Relaxed structures: VBGe2

Films of VBGe2 with (11-20) faces were cut to different thicknesses. Each has the bulk's composition, and bare surfaces. Indices refer to the conventional cell of the ordered crystal (P3m1). The in-plane lattice was held at the bulk's, and all atoms relaxed.

The (11-20) surface of VBGe2 (P3m1), 3.6 Å film, relaxed in PBEsol (GPAW):
8
Lattice="5.3055 0 0 0 6.2086 0 0 0 14.7924" pbc="T T F"
Ge 3.499 5.433 5.82
B 1.064 2.328 6.92
V 2.347 0.776 7.396
Ge 5.027 0.776 7.397
V 2.347 3.88 7.396
Ge 5.027 3.88 7.396
B 1.064 5.432 7.873
Ge 3.499 2.329 8.972

The (11-20) surface of VBGe2 (P3m1), 5.4 Å film, relaxed in PBEsol (GPAW):
12
Lattice="5.3055 0 0 0 6.2086 0 0 0 16.5848" pbc="T T F"
Ge 5.102 0.402 6.203
Ge 3.142 4.897 6.175
V 2.065 1.399 7.119
B 1.556 5.651 7.425
Ge 4.19 1.64 8.292
B 0.669 2.572 8.292
V 2.249 3.824 8.292
Ge 4.973 4.519 8.292
B 1.556 5.651 9.159
V 2.065 1.399 9.466
Ge 5.102 0.402 10.382
Ge 3.142 4.897 10.41

The (11-20) surface of VBGe2 (P3m1), 7.2 Å film, relaxed in PBEsol (GPAW):
16
Lattice="5.3055 0 0 0 6.2086 0 0 0 18.3773" pbc="T T F"
Ge 2.702 5.431 5.736
Ge 4.757 0.611 6.879
Ge 4.767 4.031 6.876
B 1.113 5.436 7.296
V 2.458 0.832 8.071
V 2.46 3.83 8.068
Ge 4.363 2.332 9.03
B 1.254 5.436 9.071
B 1.254 2.331 9.306
Ge 4.363 5.436 9.347
V 2.46 0.725 10.309
V 2.458 3.936 10.306
B 1.113 2.331 11.081
Ge 4.767 0.927 11.501
Ge 4.757 3.715 11.498
Ge 2.702 2.327 12.642

The (11-20) surface of VBGe2 (P3m1), 7.2 Å film, relaxed in r2SCAN (VASP):
16
Lattice="5.3427 0 0 0 6.2975 0 0 0 18.3773" pbc="T T F"
Ge 2.709 5.511 5.704
Ge 4.776 4.14 6.841
Ge 4.758 0.541 6.873
B 1.127 5.516 7.286
V 2.489 0.863 8.09
V 2.483 3.87 8.073
Ge 4.429 2.384 8.961
B 1.272 5.514 9.068
B 1.272 2.366 9.309
Ge 4.429 5.533 9.416
V 2.483 0.721 10.304
V 2.489 4.012 10.287
B 1.127 2.367 11.091
Ge 4.776 0.991 11.536
Ge 4.758 3.69 11.504
Ge 2.709 2.362 12.673
